Relaxed structures: TiTaSi4

Films of TiTaSi4 with (110) faces were cut to different thicknesses. Each has the bulk's composition, and bare surfaces. Indices refer to the conventional cell of the ordered crystal (F222). The in-plane lattice was held at the bulk's, and all atoms relaxed.

The (110) surface of TiTaSi4 (F222), 4.1 Å film, relaxed in r2SCAN (VASP):
12
Lattice="4.7905 0 0 0 8.5884 0 0 0 16.399" pbc="T T F"
Si 0 2.865 6.678
Si 2.415 3.782 6.702
Ti 3.887 0.374 7.08
Ta 1.155 5.955 7.217
Si 1.469 8.531 7.77
Si 3.533 6.405 7.964
Si 2.438 2.11 8.435
Si 4.502 4.237 8.629
Ta 0.026 1.661 9.182
Ti 2.084 4.669 9.319
Si 1.18 7.16 9.721
Si 3.556 8.076 9.697

The (110) surface of TiTaSi4 (F222), 4.1 Å film, relaxed in PBEsol (VASP):
12
Lattice="4.7608 0 0 0 8.5808 0 0 0 16.399" pbc="T T F"
Si 0.085 2.859 6.722
Si 2.477 3.8 6.734
Ti 3.868 0.4 7.072
Ta 1.121 5.916 7.204
Si 1.466 8.511 7.725
Si 3.488 6.4 7.939
Si 2.446 2.11 8.46
Si 4.468 4.221 8.674
Ta 0.052 1.625 9.195
Ti 2.066 4.691 9.327
Si 1.088 7.15 9.677
Si 3.457 8.091 9.665

The (110) surface of TiTaSi4 (F222), 6.2 Å film, relaxed in r2SCAN (VASP):
18
Lattice="4.7905 0 0 0 8.5884 0 0 0 18.4638" pbc="T T F"
Si 4.475 2.427 6.413
Si 2.334 4.057 6.492
Ti 3.749 0.115 7.364
Ta 1.294 6.302 7.359
Si 2.34 2.16 7.906
Si 4.718 4.272 7.879
Si 1.363 0.016 8.408
Si 3.679 6.416 8.463
Ta 4.779 2.079 9.232
Ti 2.384 4.363 9.232
Si 1.088 6.416 10.001
Si 3.404 0.016 10.056
Si 2.428 2.16 10.557
Si 0.05 4.272 10.585
Ti 1.018 0.115 11.1
Ta 3.473 6.302 11.105
Si 2.434 4.057 11.972
Si 0.292 2.427 12.05

The (110) surface of TiTaSi4 (F222), 8.3 Å film, relaxed in r2SCAN (VASP):
24
Lattice="4.7905 0 0 0 8.5884 0 0 0 20.5286" pbc="T T F"
Si 0.176 2.005 6.646
Si 2.604 4.436 6.67
Ti 3.568 8.562 7.149
Ta 1.162 6.436 7.187
Si 2.437 2.223 7.765
Si 0.006 4.224 7.773
Si 1.227 0.069 8.367
Si 3.573 6.4 8.393
Ta 0.027 2.167 9.328
Ti 2.421 4.268 9.329
Si 3.458 0.014 9.782
Si 1.108 6.43 9.8
Si 2.456 2.136 10.729
Si 0.106 4.309 10.747
Ta 3.537 6.462 11.2
Ti 1.143 8.562 11.199
Si 4.781 2.106 12.136
Si 2.337 4.363 12.161
Si 1.127 6.517 12.764
Si 3.558 8.519 12.755
Ta 2.402 2.142 13.341
Ti 4.787 4.268 13.379
Si 0.96 0.142 13.859
Si 3.388 6.3 13.883
